Relaxed structures: MgCu2SiS4

In MgCu2SiS4, one Si atom in 4 was replaced by Cr or As. All runs used one cell of 32 atoms, in which the atoms and the lattice relaxed.

Cr substituting for Si in MgCu2SiS4 (Pmn21), 1 in 4, spin-polarized, relaxed in r2SCAN (VASP):
32
Lattice="0 6.4125 6.1734 0 -6.4209 6.1821 7.5549 -0.0042 6.1778" pbc="T T T"
Mg 0 -2.229 3.13
Cu 1.935 1.117 3.087
S 2.05 -1.058 3.898
S 0 1.958 4.059
Cr 0 -4.369 6.239
Cu 1.848 -1.128 6.188
Cu 5.639 -1.123 6.2
Si 0 2.082 6.198
Mg 3.794 2.189 6.242
S 0 4.126 6.83
S 0 -2.24 6.875
S 1.789 -5.426 7.026
S 5.766 0.991 7.021
S 1.724 1.057 6.954
S 3.753 -1.979 7.18
Cu 1.879 1.138 9.23
Mg 0 -2.192 9.318
Si 3.774 -2.074 9.323
Cu 5.62 1.113 9.265
Si 3.781 4.343 9.318
S 3.79 -4.118 9.96
S 3.765 2.298 9.956
S 5.505 -1.062 10.076
S 2.059 -1.04 10.081
S 5.496 5.376 10.077
S 0 1.937 10.192
Cu 1.916 -1.128 12.378
Cu 5.707 -1.132 12.365
Mg 3.761 2.185 12.419
S 5.831 1.053 13.132
S 3.801 -1.983 13.358
Cu 5.676 1.134 15.408

Cr substituting for Si in MgCu2SiS4 (Pmn21), 1 in 4, spin-polarized, relaxed in PBEsol (VASP):
32
Lattice="0 6.3515 6.1357 0 -6.3608 6.1454 7.5242 -0.0047 6.1406" pbc="T T T"
Mg 0 -2.224 3.122
Cu 1.925 1.116 3.07
S 2.035 -1.028 3.885
S 0 1.916 4.018
Cu 1.848 -1.122 6.145
Cr 0 -4.327 6.203
Cu 5.624 -1.126 6.16
Si 0 2.059 6.161
Mg 3.789 2.163 6.208
S 0 -2.222 6.801
S 0 4.11 6.785
S 1.721 1.029 6.928
S 1.75 -5.381 6.989
S 5.774 0.975 6.984
S 3.739 -1.934 7.12
Mg 0 -2.174 9.249
Cu 1.877 1.134 9.178
Cu 5.6 1.112 9.211
Si 3.758 -2.047 9.268
Si 3.767 4.309 9.263
S 3.775 -4.102 9.888
S 3.749 2.254 9.883
S 2.043 -1.009 10.034
S 5.489 -1.032 10.025
S 5.482 5.347 10.029
S 0 1.881 10.154
Cu 1.9 -1.13 12.301
Cu 5.676 -1.127 12.286
Mg 3.735 2.159 12.348
S 5.803 1.024 13.069
S 3.785 -1.938 13.261
Cu 5.647 1.13 15.319

As substituting for Si in MgCu2SiS4 (Pmn21), 1 in 4, spin-polarized, relaxed in r2SCAN (VASP):
32
Lattice="0 6.4653 6.219 0 -6.4468 6.1998 7.5652 0.0093 6.2094" pbc="T T T"
Mg 0 -2.21 3.084
Cu 1.925 1.109 3.138
S 2.042 -1.078 3.924
S 0 1.982 4.088
As 0 -4.328 6.242
Cu 1.869 -1.105 6.219
Cu 5.64 -1.14 6.218
Si 0 2.096 6.232
Mg 3.792 2.232 6.273
S 0 4.153 6.837
S 0 -2.093 7.01
S 1.741 1.085 6.973
S 1.846 -5.495 7.09
S 5.719 0.961 7.1
S 3.758 -1.988 7.225
Cu 5.64 1.118 9.347
Cu 1.924 1.151 9.251
Si 3.787 -2.078 9.37
Si 3.779 4.378 9.379
Mg 0 -2.16 9.452
S 3.79 -4.123 10.01
S 3.775 2.333 10.02
S 5.523 -1.069 10.134
S 2.09 -1.019 10.134
S 0 1.967 10.08
S 5.475 5.437 10.143
Cu 1.925 -1.131 12.427
Cu 5.696 -1.096 12.429
Mg 3.773 2.242 12.482
S 5.824 1.094 13.182
S 3.807 -1.978 13.434
Cu 5.641 1.16 15.46

As substituting for Si in MgCu2SiS4 (Pmn21), 1 in 4, spin-polarized, relaxed in PBEsol (VASP):
32
Lattice="0 6.4097 6.1824 0 -6.3934 6.1653 7.5465 0.0082 6.1739" pbc="T T T"
Mg 0 -2.184 3.061
Cu 1.92 1.103 3.126
S 2.035 -1.051 3.916
S 0 1.935 4.051
As 0 -4.293 6.208
Cu 1.868 -1.108 6.183
Cu 5.633 -1.145 6.177
Si 0 2.067 6.2
Mg 3.787 2.21 6.236
S 0 4.137 6.778
S 1.743 1.054 6.947
S 0 -2.059 6.964
S 1.839 -5.468 7.062
S 5.707 0.933 7.07
S 3.75 -1.945 7.166
Cu 1.924 1.152 9.201
Si 3.776 -2.055 9.316
Cu 5.627 1.111 9.3
Si 3.771 4.347 9.324
Mg 0 -2.145 9.41
S 3.778 -4.111 9.937
S 3.769 2.29 9.946
S 0 1.935 10.015
S 2.081 -0.987 10.085
S 5.512 -1.043 10.09
S 5.465 5.415 10.093
Cu 1.914 -1.137 12.35
Cu 5.678 -1.1 12.356
Mg 3.759 2.218 12.41
S 5.804 1.062 13.121
S 3.796 -1.937 13.34
Cu 5.622 1.16 15.375
